Relaxed structures: Nb2VRh

Biaxial strain was applied to Nb2VRh in the (001) plane. Positive strain is tensile. The atoms and the rest of the lattice relaxed, so that the only stress is the imposed one.

Nb2VRh (P4/mmm), relaxed in SG4 (VASP):
{"group": "P4/mmm", "cell": {"a": 3.137, "c": 6.262}, "sites": [["Nb", "2g", 0, 0, 0.2414], ["Rh", "1d", 0.5, 0.5, 0.5], ["V", "1c", 0.5, 0.5, 0]]}

Nb2VRh (P4/mmm), relaxed in WC (GPAW):
{"group": "P4/mmm", "cell": {"a": 3.141, "c": 6.278}, "sites": [["Nb", "2g", 0, 0, 0.2409], ["Rh", "1d", 0.5, 0.5, 0.5], ["V", "1c", 0.5, 0.5, 0]]}

Nb2VRh (P4/mmm), relaxed in revTPSS (VASP):
{"group": "P4/mmm", "cell": {"a": 3.152, "c": 6.302}, "sites": [["Nb", "2g", 0, 0, 0.2412], ["Rh", "1d", 0.5, 0.5, 0.5], ["V", "1c", 0.5, 0.5, 0]]}

Nb2VRh (P4/mmm), +1.5% biaxial strain in the (001) plane, relaxed in r2SCAN (our DFT code):
{"group": "P4/mmm", "cell": {"a": 3.203, "c": 6.226}, "sites": [["Nb", "2g", 0, 0, 0.2424], ["Rh", "1d", 0.5, 0.5, 0.5], ["V", "1c", 0.5, 0.5, 0]]}

Nb2VRh (P4/mmm), +1.5% biaxial strain in the (001) plane, relaxed in PBEsol (our DFT code):
{"group": "P4/mmm", "cell": {"a": 3.182, "c": 6.169}, "sites": [["Nb", "2g", 0, 0, 0.2426], ["Rh", "1d", 0.5, 0.5, 0.5], ["V", "1c", 0.5, 0.5, 0]]}

Nb2VRh (P4/mmm), +1.5% biaxial strain in the (001) plane, relaxed in SG4 (VASP):
{"group": "P4/mmm", "cell": {"a": 3.184, "c": 6.17}, "sites": [["Nb", "2g", 0, 0, 0.243], ["Rh", "1d", 0.5, 0.5, 0.5], ["V", "1c", 0.5, 0.5, 0]]}

Nb2VRh (P4/mmm), +1.5% biaxial strain in the (001) plane, relaxed in WC (GPAW):
{"group": "P4/mmm", "cell": {"a": 3.188, "c": 6.182}, "sites": [["Nb", "2g", 0, 0, 0.2425], ["Rh", "1d", 0.5, 0.5, 0.5], ["V", "1c", 0.5, 0.5, 0]]}

Nb2VRh (P4/mmm), +1.5% biaxial strain in the (001) plane, relaxed in revTPSS (VASP):
{"group": "P4/mmm", "cell": {"a": 3.199, "c": 6.208}, "sites": [["Nb", "2g", 0, 0, 0.2427], ["Rh", "1d", 0.5, 0.5, 0.5], ["V", "1c", 0.5, 0.5, 0]]}

Nb2VRh (P4/mmm), +1.5% biaxial strain in the (001) plane, relaxed in HSE06 (our DFT code):
{"group": "P4/mmm", "cell": {"a": 3.186, "c": 6.22}, "sites": [["Nb", "2g", 0, 0, 0.2405], ["Rh", "1d", 0.5, 0.5, 0.5], ["V", "1c", 0.5, 0.5, 0]]}

Nb2VRh (P4/mmm), +3% biaxial strain in the (001) plane, relaxed in r2SCAN (our DFT code):
{"group": "P4/mmm", "cell": {"a": 3.25, "c": 6.144}, "sites": [["Nb", "2g", 0, 0, 0.2438], ["Rh", "1d", 0.5, 0.5, 0.5], ["V", "1c", 0.5, 0.5, 0]]}

Nb2VRh (P4/mmm), +3% biaxial strain in the (001) plane, relaxed in PBEsol (our DFT code):
{"group": "P4/mmm", "cell": {"a": 3.229, "c": 6.083}, "sites": [["Nb", "2g", 0, 0, 0.2441], ["Rh", "1d", 0.5, 0.5, 0.5], ["V", "1c", 0.5, 0.5, 0]]}

Nb2VRh (P4/mmm), +3% biaxial strain in the (001) plane, relaxed in SG4 (VASP):
{"group": "P4/mmm", "cell": {"a": 3.231, "c": 6.085}, "sites": [["Nb", "2g", 0, 0, 0.2445], ["Rh", "1d", 0.5, 0.5, 0.5], ["V", "1c", 0.5, 0.5, 0]]}

Nb2VRh (P4/mmm), +3% biaxial strain in the (001) plane, relaxed in WC (GPAW):
{"group": "P4/mmm", "cell": {"a": 3.236, "c": 6.094}, "sites": [["Nb", "2g", 0, 0, 0.244], ["Rh", "1d", 0.5, 0.5, 0.5], ["V", "1c", 0.5, 0.5, 0]]}

Nb2VRh (P4/mmm), +3% biaxial strain in the (001) plane, relaxed in revTPSS (VASP):
{"group": "P4/mmm", "cell": {"a": 3.246, "c": 6.122}, "sites": [["Nb", "2g", 0, 0, 0.244], ["Rh", "1d", 0.5, 0.5, 0.5], ["V", "1c", 0.5, 0.5, 0]]}

Nb2VRh (P4/mmm), +3% biaxial strain in the (001) plane, relaxed in HSE06 (our DFT code):
{"group": "P4/mmm", "cell": {"a": 3.233, "c": 6.15}, "sites": [["Nb", "2g", 0, 0, 0.2417], ["Rh", "1d", 0.5, 0.5, 0.5], ["V", "1c", 0.5, 0.5, 0]]}

Nb2VRh (P4/mmm), +4.5% biaxial strain in the (001) plane, relaxed in r2SCAN (our DFT code):
{"group": "P4/mmm", "cell": {"a": 3.298, "c": 6.061}, "sites": [["Nb", "2g", 0, 0, 0.245], ["Rh", "1d", 0.5, 0.5, 0.5], ["V", "1c", 0.5, 0.5, 0]]}

Nb2VRh (P4/mmm), +4.5% biaxial strain in the (001) plane, relaxed in PBEsol (our DFT code):
{"group": "P4/mmm", "cell": {"a": 3.276, "c": 5.995}, "sites": [["Nb", "2g", 0, 0, 0.2455], ["Rh", "1d", 0.5, 0.5, 0.5], ["V", "1c", 0.5, 0.5, 0]]}

Nb2VRh (P4/mmm), +4.5% biaxial strain in the (001) plane, relaxed in SG4 (VASP):
{"group": "P4/mmm", "cell": {"a": 3.278, "c": 5.999}, "sites": [["Nb", "2g", 0, 0, 0.2458], ["Rh", "1d", 0.5, 0.5, 0.5], ["V", "1c", 0.5, 0.5, 0]]}

Nb2VRh (P4/mmm), +4.5% biaxial strain in the (001) plane, relaxed in WC (GPAW):
{"group": "P4/mmm", "cell": {"a": 3.283, "c": 6.006}, "sites": [["Nb", "2g", 0, 0, 0.2453], ["Rh", "1d", 0.5, 0.5, 0.5], ["V", "1c", 0.5, 0.5, 0]]}

Nb2VRh (P4/mmm), +4.5% biaxial strain in the (001) plane, relaxed in revTPSS (VASP):
{"group": "P4/mmm", "cell": {"a": 3.293, "c": 6.036}, "sites": [["Nb", "2g", 0, 0, 0.2452], ["Rh", "1d", 0.5, 0.5, 0.5], ["V", "1c", 0.5, 0.5, 0]]}

Nb2VRh (P4/mmm), +4.5% biaxial strain in the (001) plane, relaxed in HSE06 (our DFT code):
{"group": "P4/mmm", "cell": {"a": 3.28, "c": 6.077}, "sites": [["Nb", "2g", 0, 0, 0.2429], ["Rh", "1d", 0.5, 0.5, 0.5], ["V", "1c", 0.5, 0.5, 0]]}

Nb2VRh (P4/mmm), +4.5% biaxial strain in the (001) plane, other dimensions held, relaxed in r2SCAN (our DFT code):
{"group": "P4/mmm", "cell": {"a": 3.298, "c": 6.314}, "sites": [["Nb", "2g", 0, 0, 0.2434], ["Rh", "1d", 0.5, 0.5, 0.5], ["V", "1c", 0.5, 0.5, 0]]}

Nb2VRh (P4/mmm), +4.5% biaxial strain in the (001) plane, other dimensions held, relaxed in PBEsol (our DFT code):
{"group": "P4/mmm", "cell": {"a": 3.276, "c": 6.261}, "sites": [["Nb", "2g", 0, 0, 0.2438], ["Rh", "1d", 0.5, 0.5, 0.5], ["V", "1c", 0.5, 0.5, 0]]}

Nb2VRh (P4/mmm), +4.5% biaxial strain in the (001) plane, other dimensions held, relaxed in SG4 (VASP):
{"group": "P4/mmm", "cell": {"a": 3.278, "c": 6.263}, "sites": [["Nb", "2g", 0, 0, 0.2443], ["Rh", "1d", 0.5, 0.5, 0.5], ["V", "1c", 0.5, 0.5, 0]]}

Nb2VRh (P4/mmm), +4.5% biaxial strain in the (001) plane, other dimensions held, relaxed in WC (GPAW):
{"group": "P4/mmm", "cell": {"a": 3.283, "c": 6.278}, "sites": [["Nb", "2g", 0, 0, 0.2437], ["Rh", "1d", 0.5, 0.5, 0.5], ["V", "1c", 0.5, 0.5, 0]]}

Nb2VRh (P4/mmm), +4.5% biaxial strain in the (001) plane, other dimensions held, relaxed in revTPSS (VASP):
{"group": "P4/mmm", "cell": {"a": 3.293, "c": 6.302}, "sites": [["Nb", "2g", 0, 0, 0.2437], ["Rh", "1d", 0.5, 0.5, 0.5], ["V", "1c", 0.5, 0.5, 0]]}

Nb2VRh (P4/mmm), +4.5% biaxial strain in the (001) plane, other dimensions held, relaxed in HSE06 (our DFT code):
{"group": "P4/mmm", "cell": {"a": 3.28, "c": 6.295}, "sites": [["Nb", "2g", 0, 0, 0.2411], ["Rh", "1d", 0.5, 0.5, 0.5], ["V", "1c", 0.5, 0.5, 0]]}
